Relaxed structures: TiBr2I

In TiBr2I, a fraction x of the Br atoms was replaced by Cl. Every composition used one cell of 8 atoms with 4 of these sites, and the atoms and the lattice relaxed.

Ti2BrCl3I2 (Pm), relaxed in rev-vdW-DF2 (VASP):
{"group": "Pm", "cell": {"a": 6.385, "b": 5.921, "c": 6.731, "beta": 115.05}, "sites": [["Br", "1b", 0.9646, 0.5, 0.2892], ["Cl", "1a", 0.034, 0, 0.7238], ["Cl", "1a", 0.6999, 0, 0.0019], ["Cl", "1b", 0.2828, 0.5, 0.9783], ["I", "1a", 0.3464, 0, 0.3288], ["I", "1b", 0.6666, 0.5, 0.6762], ["Ti", "2c", 0.0029, 0.2345, 0.0009]]}
